Relaxed structures: Ca3Ag3AsP2

In Ca3Ag3AsP2, every Ca atom was replaced by Zn, Cd or Pb. Each began in the structure of Ca3Ag3AsP2, and the atoms and the lattice relaxed within its symmetry.

Pb3Ag3AsP2 (P-6), held on the lattice of Ca3Ag3AsP2, relaxed in PBEsol (VASP):
{"group": "P-6", "cell": {"a": 6.989, "c": 4.178}, "sites": [["Ag", "3j", 0.0102, 0.2483, 0], ["As", "1e", "2/3", "1/3", 0], ["P", "1b", 0, 0, 0.5], ["P", "1c", "1/3", "2/3", 0], ["Pb", "3k", 0.0051, 0.5928, 0.5]]}
